Relaxed structures: InAl4P3Sb2

Films of InAl4P3Sb2 with (11-20) faces were cut to different thicknesses. Each has the bulk's composition, and bare surfaces. Indices refer to the conventional cell of the ordered crystal (R3m). The in-plane lattice was held at the bulk's, and all atoms relaxed.

InAl4P3Sb2 (R3m), relaxed in HSE06:
{"group": "R3m", "cell": {"a": 4.124, "c": 50.604}, "sites": [["Al", "3a", 0, 0, 0.2054], ["Al", "3a", 0, 0, 0.5992], ["Al", "3a", 0, 0, 0.7994], ["Al", "3a", 0, 0, 0.9931], ["In", "3a", 0, 0, 0.4021], ["P", "3a", 0, 0, 0.5523], ["P", "3a", 0, 0, 0.7529], ["P", "3a", 0, 0, 0.9462], ["Sb", "3a", 0, 0, 0.1529], ["Sb", "3a", 0, 0, 0.3466]]}

The (11-20) surface of InAl4P3Sb2 (R3m), 4.1 Å film, relaxed in HSE06:
20
Lattice="17.0302 0.0019 0 -0.9998 7.0741 0 0 0 15.0588" pbc="T T F"
Sb 15.971 1.404 6.021
Sb 8.846 2.521 6.049
P 11.717 5.417 6.261
P 1.917 4.173 6.569
P 4.823 6.782 6.575
In 13.558 0.531 7.189
Al 6.595 1.804 7.244
Al 9.685 4.765 7.188
Al -0.182 3.537 7.329
Al 2.716 6.215 7.347
Al 0.318 0 7.73
Al 3.216 2.678 7.712
Al 6.095 5.341 7.815
Al 10.184 1.228 7.871
In 13.058 4.068 7.87
P 2.417 0.636 8.489
P 5.322 3.245 8.484
P 12.217 1.88 8.798
Sb 15.471 4.941 9.038
Sb 8.346 6.058 9.01

The (11-20) surface of InAl4P3Sb2 (R3m), 4.1 Å film, relaxed in PBEsol:
20
Lattice="16.9997 0.0024 0 -0.9978 7.0598 0 0 0 15.0588" pbc="T T F"
Sb 15.933 1.403 6.017
Sb 8.818 2.54 6.031
P 11.685 5.417 6.258
P 1.915 4.156 6.547
P 4.815 6.772 6.548
In 13.541 0.527 7.216
Al 9.667 4.757 7.222
Al 6.591 1.797 7.263
Al -0.174 3.515 7.348
Al 2.719 6.19 7.356
Al 3.218 2.66 7.703
Al -0.673 7.045 7.711
Al 10.166 1.227 7.836
In 13.042 4.057 7.843
Al 6.092 5.327 7.796
P 2.414 0.626 8.512
P 5.314 3.242 8.511
P 12.184 1.888 8.801
Sb 15.434 4.933 9.042
Sb 8.319 6.07 9.028

The (11-20) surface of InAl4P3Sb2 (R3m), 4.1 Å film, relaxed in r2SCAN:
20
Lattice="17.0546 0.0032 0 -1.0007 7.0804 0 0 0 15.0588" pbc="T T F"
Sb 15.988 1.415 6.022
Sb 8.864 2.514 6.051
P 11.732 5.424 6.258
P 1.918 4.18 6.582
P 4.831 6.786 6.587
In 13.577 0.533 7.192
Al 6.608 1.803 7.241
Al 9.702 4.765 7.182
Al -0.187 3.547 7.33
Al 2.722 6.221 7.348
Al 0.314 0.007 7.729
Al 3.222 2.68 7.71
Al 6.107 5.343 7.818
Al 10.202 1.225 7.877
In 13.077 4.074 7.867
P 2.418 0.639 8.477
P 5.332 3.246 8.472
P 12.233 1.883 8.801
Sb 15.488 4.955 9.037
Sb 8.364 6.055 9.008

The (11-20) surface of InAl4P3Sb2 (R3m), 6.2 Å film, relaxed in HSE06:
30
Lattice="17.0302 0.0019 0 -0.9998 7.0741 0 0 0 17.1176" pbc="T T F"
Sb 16.249 1.08 6.08
Sb 8.928 2.351 6.094
P 11.879 5.252 6.248
P 2.174 3.991 6.512
P 4.867 6.736 6.504
In 13.561 0.547 6.787
Al 9.677 4.773 6.776
Al -0.06 3.477 6.856
Al 6.477 1.878 6.986
Al 2.681 6.215 7.037
Al 0.094 0.349 8.559
P 2.489 0.557 8.559
Al 9.847 1.639 8.559
P 12.237 1.859 8.559
Al 2.956 2.989 8.559
P 5.342 3.284 8.559
In 12.682 4.383 8.559
Sb 15.493 4.84 8.559
Al 5.642 5.747 8.559
Sb 8.289 6.121 8.559
Al 6.477 1.878 10.132
Al 2.681 6.215 10.081
In 13.561 0.547 10.33
Al -0.06 3.477 10.262
Al 9.677 4.773 10.342
P 2.174 3.991 10.606
P 4.867 6.736 10.613
P 11.879 5.252 10.869
Sb 16.249 1.08 11.037
Sb 8.928 2.351 11.024

The (11-20) surface of InAl4P3Sb2 (R3m), 6.2 Å film, relaxed in PBEsol:
30
Lattice="16.9997 0.0024 0 -0.9978 7.0598 0 0 0 17.1176" pbc="T T F"
Sb 16.219 1.071 6.077
Sb 8.921 2.335 6.084
P 11.864 5.233 6.242
P 2.181 3.969 6.498
P 4.866 6.717 6.485
In 13.541 0.539 6.809
Al 9.659 4.757 6.798
Al -0.057 3.463 6.881
Al 6.476 1.869 7.004
Al 2.681 6.193 7.053
Al 0.086 0.38 8.559
P 2.483 0.565 8.559
Al 9.814 1.666 8.559
P 12.206 1.865 8.559
Al 2.944 2.991 8.559
P 5.331 3.289 8.559
In 12.644 4.389 8.559
Sb 15.453 4.851 8.559
Al 5.607 5.749 8.559
Sb 8.259 6.127 8.559
Al 6.476 1.869 10.114
Al 2.681 6.193 10.065
Al -0.057 3.463 10.237
In 13.541 0.539 10.308
Al 9.659 4.757 10.319
P 2.181 3.969 10.619
P 4.866 6.717 10.632
P 11.864 5.233 10.875
Sb 16.219 1.071 11.041
Sb 8.921 2.335 11.034

The (11-20) surface of InAl4P3Sb2 (R3m), 6.2 Å film, relaxed in r2SCAN:
30
Lattice="17.0546 0.0032 0 -1.0007 7.0804 0 0 0 17.1176" pbc="T T F"
Sb 16.274 1.079 6.076
Sb 8.938 2.352 6.089
P 11.895 5.261 6.244
P 2.177 3.996 6.514
P 4.873 6.747 6.505
In 13.58 0.554 6.785
Al -0.057 3.478 6.846
Al 9.691 4.778 6.764
Al 6.484 1.883 6.98
Al 2.687 6.22 7.034
Al 0.095 0.342 8.559
P 2.493 0.556 8.559
Al 9.86 1.637 8.559
P 12.248 1.869 8.559
Al 2.963 2.988 8.559
P 5.351 3.288 8.559
In 12.7 4.397 8.559
Sb 15.518 4.837 8.559
Al 5.651 5.754 8.559
Sb 8.305 6.12 8.559
Al 6.484 1.883 10.137
Al 2.687 6.22 10.083
In 13.58 0.554 10.332
Al -0.057 3.478 10.272
Al 9.691 4.778 10.353
P 2.177 3.996 10.604
P 4.873 6.747 10.612
P 11.895 5.261 10.874
Sb 16.274 1.079 11.041
Sb 8.938 2.352 11.029

The (11-20) surface of InAl4P3Sb2 (R3m), 8.2 Å film, relaxed in HSE06:
40
Lattice="17.0302 0.0019 0 -0.9998 7.0741 0 0 0 19.1764" pbc="T T F"
Sb 16.281 1.09 5.947
Sb 8.864 2.371 5.978
P 11.884 5.241 6.215
P 2.164 4.003 6.583
P 4.893 6.725 6.602
Al 9.708 4.71 6.834
In 13.666 0.489 6.859
Al -0.047 3.409 6.954
Al 6.527 1.846 7.146
Al 2.736 6.186 7.224
Al 0.163 0.257 8.335
Al 9.943 1.541 8.286
In 12.745 4.314 8.433
P 12.292 1.804 8.54
Al 2.965 2.941 8.534
Al 5.733 5.674 8.54
P 2.522 0.527 8.644
P 5.342 3.242 8.643
Sb 15.535 4.791 8.63
Sb 8.373 6.06 8.632
Sb 16.035 1.254 10.546
Sb 8.873 2.523 10.544
P 2.022 4.064 10.532
P 4.842 6.78 10.534
Al 6.233 2.137 10.636
P 11.792 5.341 10.636
Al 2.465 6.478 10.642
In 13.245 0.777 10.744
Al -0.337 3.794 10.841
Al 9.443 5.078 10.891
Al 3.235 2.649 11.953
Al 6.027 5.383 12.031
Al -0.547 6.946 12.222
Al 10.208 1.173 12.343
In 13.166 4.026 12.317
P 2.664 0.466 12.593
P 5.392 3.188 12.575
P 12.384 1.704 12.962
Sb 15.781 4.627 13.23
Sb 8.364 5.908 13.198

The (11-20) surface of InAl4P3Sb2 (R3m), 8.2 Å film, relaxed in PBEsol:
40
Lattice="16.9997 0.0024 0 -0.9978 7.0598 0 0 0 19.1764" pbc="T T F"
Sb 16.25 1.089 5.933
Sb 8.845 2.367 5.957
P 11.872 5.219 6.219
P 2.16 3.99 6.575
P 4.897 6.703 6.594
In 13.658 0.473 6.892
Al 9.698 4.688 6.87
Al -0.051 3.392 6.993
Al 6.534 1.833 7.178
Al 2.742 6.165 7.253
Al 0.157 0.274 8.322
Al 9.919 1.551 8.264
In 12.714 4.306 8.444
P 12.265 1.801 8.541
Al 2.951 2.942 8.536
Al 5.717 5.665 8.548
P 5.326 3.242 8.646
Sb 15.495 4.798 8.65
P 2.514 0.535 8.651
Sb 8.356 6.057 8.653
Sb 15.993 1.268 10.526
Sb 8.855 2.528 10.523
P 2.015 4.065 10.525
P 4.827 6.772 10.53
Al 6.216 2.135 10.629
P 11.766 5.33 10.635
Al 2.452 6.471 10.64
In 13.213 0.776 10.732
Al -0.342 3.804 10.854
Al 9.42 5.081 10.912
Al 3.241 2.635 11.923
Al 6.035 5.363 11.999
Al -0.55 6.922 12.183
Al 10.197 1.158 12.307
In 13.159 4.002 12.285
P 2.659 0.46 12.601
P 5.396 3.174 12.583
P 12.371 1.689 12.958
Sb 15.751 4.619 13.243
Sb 8.346 5.897 13.219

The (11-20) surface of InAl4P3Sb2 (R3m), 8.2 Å film, relaxed in r2SCAN:
40
Lattice="17.0546 0.0032 0 -1.0007 7.0804 0 0 0 19.1764" pbc="T T F"
Sb 16.307 1.085 5.946
Sb 8.879 2.369 5.977
P 11.903 5.248 6.208
P 2.167 4.009 6.588
P 4.897 6.734 6.605
Al 9.724 4.716 6.815
In 13.684 0.494 6.857
Al -0.046 3.412 6.936
Al 6.532 1.853 7.131
Al 2.737 6.195 7.213
Al 0.164 0.256 8.341
Al 9.956 1.542 8.292
In 12.764 4.325 8.432
P 12.304 1.811 8.539
Al 2.973 2.942 8.535
Al 5.742 5.679 8.54
P 2.527 0.527 8.639
P 5.352 3.245 8.637
Sb 15.56 4.792 8.617
Sb 8.387 6.061 8.618
P 2.027 4.067 10.538
P 4.851 6.785 10.54
Sb 16.06 1.252 10.559
Al 6.243 2.138 10.637
Sb 8.887 2.521 10.558
P 11.804 5.351 10.637
Al 2.472 6.483 10.641
In 13.264 0.784 10.745
Al -0.336 3.796 10.835
Al 9.455 5.082 10.884
Al 3.238 2.655 11.964
Al 6.032 5.393 12.046
Al -0.547 6.952 12.24
In 13.183 4.034 12.32
Al 10.225 1.176 12.361
P 2.668 0.468 12.589
P 5.398 3.194 12.572
P 12.403 1.708 12.968
Sb 15.807 4.625 13.23
Sb 8.378 5.909 13.199
